Relaxed structures: CsCaN3O6

In CsCaN3O6, every Ca atom was replaced by Mg or Ba. Each began in the structure of CsCaN3O6, and the atoms and the lattice relaxed within its symmetry.

CsCaN3O6 (R3), relaxed in PBEsol+D3(BJ) (Quantum ESPRESSO):
{"group": "R3", "cell": {"a": 7.683, "c": 9.457}, "sites": [["Ca", "3a", 0, 0, 0.4673], ["Cs", "3a", 0, 0, 0.0007], ["N", "9b", 0.1747, 0.7915, 0.3122], ["O", "9b", 0.0056, 0.7727, 0.283], ["O", "9b", 0.1046, 0.364, 0.4199]]}

CsCaN3O6 (R3), relaxed in r2SCAN+D4 (our DFT code):
{"group": "R3", "cell": {"a": 7.772, "c": 9.562}, "sites": [["Ca", "3a", 0, 0, 0.4663], ["Cs", "3a", 0, 0, 0.0008], ["N", "9b", 0.174, 0.7925, 0.3127], ["O", "9b", 0.0079, 0.7744, 0.2839], ["O", "9b", 0.1049, 0.362, 0.4187]]}

CsCaN3O6 (R3), relaxed in r2SCAN-L (VASP):
{"group": "R3", "cell": {"a": 7.772, "c": 9.562}, "sites": [["Ca", "3a", 0, 0, 0.4658], ["Cs", "3a", 0, 0, 0.001], ["N", "9b", 0.1744, 0.7915, 0.3123], ["O", "9b", 0.006, 0.7737, 0.2833], ["O", "9b", 0.1041, 0.362, 0.4199]]}

CsCaN3O6 (R3), relaxed in r2SCAN0+SOC (our DFT code):
{"group": "R3", "cell": {"a": 7.793, "c": 9.576}, "sites": [["Ca", "3a", 0, 0, 0.4656], ["Cs", "3a", 0, 0, 0.0005], ["N", "9b", 0.1736, 0.7937, 0.3132], ["O", "9b", 0.0101, 0.7754, 0.2848], ["O", "9b", 0.1058, 0.3611, 0.4177]]}

CsMgN3O6 (R3), relaxed in PBEsol (our DFT code):
{"group": "R3", "cell": {"a": 7.542, "c": 9.007}, "sites": [["Cs", "3a", 0, 0, 0.0056], ["Mg", "3a", 0, 0, 0.4637], ["N", "9b", 0.1953, 0.8006, 0.3051], ["O", "9b", 0.0237, 0.7934, 0.3036], ["O", "9b", 0.0947, 0.4076, 0.4058]]}

CsMgN3O6 (R3), relaxed in PBEsol+D3(BJ) (Quantum ESPRESSO):
{"group": "R3", "cell": {"a": 7.442, "c": 8.905}, "sites": [["Cs", "3a", 0, 0, 0.0059], ["Mg", "3a", 0, 0, 0.4645], ["N", "9b", 0.1922, 0.7974, 0.305], ["O", "9b", 0.0173, 0.7883, 0.3011], ["O", "9b", 0.0953, 0.4045, 0.4081]]}

CsMgN3O6 (R3), relaxed in r2SCAN+D4 (our DFT code):
{"group": "R3", "cell": {"a": 7.532, "c": 8.987}, "sites": [["Cs", "3a", 0, 0, 0.0064], ["Mg", "3a", 0, 0, 0.4618], ["N", "9b", 0.1939, 0.7997, 0.305], ["O", "9b", 0.0221, 0.7925, 0.3045], ["O", "9b", 0.0958, 0.4072, 0.4055]]}

CsMgN3O6 (R3), relaxed in r2SCAN-L (VASP):
{"group": "R3", "cell": {"a": 7.547, "c": 8.967}, "sites": [["Cs", "3a", 0, 0, 0.0069], ["Mg", "3a", 0, 0, 0.4604], ["N", "9b", 0.1966, 0.8, 0.304], ["O", "9b", 0.023, 0.7939, 0.3054], ["O", "9b", 0.0942, 0.4106, 0.4058]]}

CsMgN3O6 (R3), relaxed in HSE06 (our DFT code):
{"group": "R3", "cell": {"a": 7.688, "c": 9.087}, "sites": [["Cs", "3a", 0, 0, 0.0063], ["Mg", "3a", 0, 0, 0.4599], ["N", "9b", 0.193, 0.3946, 0.3052], ["O", "9b", 0.0366, 0.8035, 0.309], ["O", "9b", 0.0939, 0.415, 0.4013]]}

CsMgN3O6 (R3), relaxed in r2SCAN0+SOC (our DFT code):
{"group": "R3", "cell": {"a": 7.547, "c": 8.989}, "sites": [["Cs", "3a", 0, 0, 0.0067], ["Mg", "3a", 0, 0, 0.4596], ["N", "9b", 0.1961, 0.8023, 0.3053], ["O", "9b", 0.0275, 0.7961, 0.3067], ["O", "9b", 0.096, 0.41, 0.4036]]}

CsBaN3O6 (R3), relaxed in PBEsol (our DFT code):
{"group": "R3", "cell": {"a": 7.856, "c": 11.599}, "sites": [["Ba", "3a", 0, 0, 0.4678], ["Cs", "3a", 0, 0, 0.9585], ["N", "9b", 0.163, 0.4102, 0.3212], ["O", "9b", 0.0345, 0.5973, 0.9633], ["O", "9b", 0.0601, 0.3688, 0.4111]]}

CsBaN3O6 (R3), relaxed in PBEsol+D3(BJ) (Quantum ESPRESSO):
{"group": "R3", "cell": {"a": 7.715, "c": 11.513}, "sites": [["Ba", "3a", 0, 0, 0.4654], ["Cs", "3a", 0, 0, 0.9612], ["N", "9b", 0.1624, 0.4148, 0.3208], ["O", "9b", 0.0344, 0.5946, 0.9603], ["O", "9b", 0.0652, 0.3775, 0.4143]]}

CsBaN3O6 (R3), relaxed in r2SCAN+D4 (our DFT code):
{"group": "R3", "cell": {"a": 7.842, "c": 11.528}, "sites": [["Ba", "3a", 0, 0, 0.4639], ["Cs", "3a", 0, 0, 0.965], ["N", "9b", 0.1619, 0.4141, 0.3211], ["O", "9b", 0.0334, 0.59, 0.9586], ["O", "9b", 0.0694, 0.3764, 0.4151]]}

CsBaN3O6 (R3), relaxed in r2SCAN-L (VASP):
{"group": "R3", "cell": {"a": 7.824, "c": 11.533}, "sites": [["Ba", "3a", 0, 0, 0.4634], ["Cs", "3a", 0, 0, 0.9643], ["N", "9b", 0.1615, 0.4145, 0.3206], ["O", "9b", 0.0357, 0.5926, 0.9586], ["O", "9b", 0.0669, 0.3758, 0.4159]]}

CsBaN3O6 (R3), relaxed in HSE06 (our DFT code):
{"group": "R3", "cell": {"a": 8.078, "c": 11.629}, "sites": [["Ba", "3a", 0, 0, 0.4668], ["Cs", "3a", 0, 0, 0.9651], ["N", "9b", 0.1672, 0.4036, 0.3211], ["O", "9b", 0.0395, 0.601, 0.9644], ["O", "9b", 0.0649, 0.3638, 0.4082]]}

CsBaN3O6 (R3), relaxed in r2SCAN0+SOC (our DFT code):
{"group": "R3", "cell": {"a": 7.892, "c": 11.535}, "sites": [["Ba", "3a", 0, 0, 0.4641], ["Cs", "3a", 0, 0, 0.9638], ["N", "9b", 0.1627, 0.4115, 0.3217], ["O", "9b", 0.0325, 0.5904, 0.9605], ["O", "9b", 0.0677, 0.3722, 0.4128]]}

CsBaN3O6 (R3), held on the lattice of CsCaN3O6, relaxed in r2SCAN (our DFT code):
{"group": "R3", "cell": {"a": 7.813, "c": 9.598}, "sites": [["Ba", "3a", 0, 0, 0.4336], ["Cs", "3a", 0, 0, 0.0063], ["N", "9b", 0.1808, 0.4352, 0.3212], ["O", "9b", 0.0138, 0.5822, 0.9391], ["O", "9b", 0.0826, 0.384, 0.4308]]}

CsBaN3O6 (R3), held on the lattice of CsCaN3O6, relaxed in PBEsol (our DFT code):
{"group": "R3", "cell": {"a": 7.797, "c": 9.557}, "sites": [["Ba", "3a", 0, 0, 0.4365], ["Cs", "3a", 0, 0, 0.0045], ["N", "9b", 0.1803, 0.4345, 0.3213], ["O", "9b", 0.0156, 0.5824, 0.9386], ["O", "9b", 0.0796, 0.3822, 0.4308]]}

CsBaN3O6 (R3), held on the lattice of CsCaN3O6, relaxed in PBEsol+D3(BJ) (Quantum ESPRESSO):
{"group": "R3", "cell": {"a": 7.682, "c": 9.458}, "sites": [["Ba", "3a", 0, 0, 0.4314], ["Cs", "3a", 0, 0, 0.0086], ["N", "9b", 0.1819, 0.4382, 0.3202], ["O", "9b", 0.0126, 0.5845, 0.9376], ["O", "9b", 0.0843, 0.3884, 0.4332]]}

CsBaN3O6 (R3), held on the lattice of CsCaN3O6, relaxed in r2SCAN+D4 (our DFT code):
{"group": "R3", "cell": {"a": 7.772, "c": 9.562}, "sites": [["Ba", "3a", 0, 0, 0.4324], ["Cs", "3a", 0, 0, 0.0076], ["N", "9b", 0.1813, 0.4361, 0.3208], ["O", "9b", 0.0132, 0.583, 0.9387], ["O", "9b", 0.0841, 0.3856, 0.4315]]}

CsBaN3O6 (R3), held on the lattice of CsCaN3O6, relaxed in r2SCAN-L (VASP):
{"group": "R3", "cell": {"a": 7.773, "c": 9.56}, "sites": [["Ba", "3a", 0, 0, 0.4322], ["Cs", "3a", 0, 0, 0.0068], ["N", "9b", 0.1817, 0.4363, 0.3208], ["O", "9b", 0.0152, 0.5859, 0.9382], ["O", "9b", 0.0814, 0.3837, 0.4323]]}

CsBaN3O6 (R3), held on the lattice of CsCaN3O6, relaxed in HSE06 (our DFT code):
{"group": "R3", "cell": {"a": 7.923, "c": 9.7}, "sites": [["Ba", "3a", 0, 0, 0.4392], ["Cs", "3a", 0, 0, 0.0026], ["N", "9b", 0.1806, 0.4294, 0.3224], ["O", "9b", 0.0197, 0.5817, 0.9403], ["O", "9b", 0.0799, 0.3782, 0.4277]]}

CsBaN3O6 (R3), held on the lattice of CsCaN3O6, relaxed in r2SCAN0+SOC (our DFT code):
{"group": "R3", "cell": {"a": 7.793, "c": 9.576}, "sites": [["Ba", "3a", 0, 0, 0.4334], ["Cs", "3a", 0, 0, 0.0064], ["N", "9b", 0.1805, 0.4343, 0.3216], ["O", "9b", 0.0134, 0.58, 0.9394], ["O", "9b", 0.0836, 0.3837, 0.4301]]}
